W2CAs (P3m1)

W2CAs was modelled from Mo2CN (P3m1; itself made from WN by substitution) by replacing Mo by W, then replacing N by As.

Method
The geometry is from PBEsol (420 eV cutoff) under symmetry constraints. Values from the machine-learned potential PET-MAD-S 1.6 follow a separate relaxation.

Computing times, on virtual CPUs of a shared Intel Xeon (Granite Rapids) server
Method | k-points | One run
PBEsol | 13×13×6 | 49 s on 1 CPU
PET-MAD-S 1.6 | n/a | under 1 s on 1 CPU
One run is the wall time to compute the 4-atom cell from scratch, at fixed geometry with those k-points, plus any analysis of its bands, orbitals and charges, which differs between methods.

A machine-learned potential finds that this structure, once disturbed, distorts and gains at least 246 meV per atom. The density of states is a broadened average over interpolated bands, and can be 20% or more from the value at the Fermi level itself. The formation energy's elemental references include diamond-cubic C.

Structure
data_W2CAs
_symmetry_space_group_name_H-M 'P3m1'
_symmetry_Int_Tables_number 156
_cell_length_a 3.114
_cell_length_b 3.114
_cell_length_c 7.162
_cell_angle_alpha 90
_cell_angle_beta 90
_cell_angle_gamma 120
loop_
_atom_site_label
_atom_site_fract_x
_atom_site_fract_y
_atom_site_fract_z
C1 0.3333 0.6667 0.017
As1 0.6667 0.3333 0.542
W1 0.3333 0.6667 0.2986
W2 0.6667 0.3333 0.8924

Properties
Formation energy (eV/atom): PBEsol gives 0.476
Volume per atom (Å³): PBEsol gives 15.04, PET-MAD-S 1.6 gives 15.31
Bulk modulus (GPa): PET-MAD-S 1.6 gives 174
Density of states at E_F (states/eV per atom): PBEsol gives 0.64
Highest phonon at Γ (cm⁻¹): PBEsol gives 708, PET-MAD-S 1.6 gives 728

It has no band gap in PBEsol, and the states at the Fermi level are mainly W d. r2SCAN in a DFT program has no result, as it relaxes the crystal to another structure.

Stability
At 0 K, PBEsol finds no imaginary vibration at the zone centre, though PET-MAD-S 1.6 finds it unstable, with imaginary vibration in a supercell of 64 atoms (down to 70i cm⁻¹). In PBEsol it is unstable against its elements.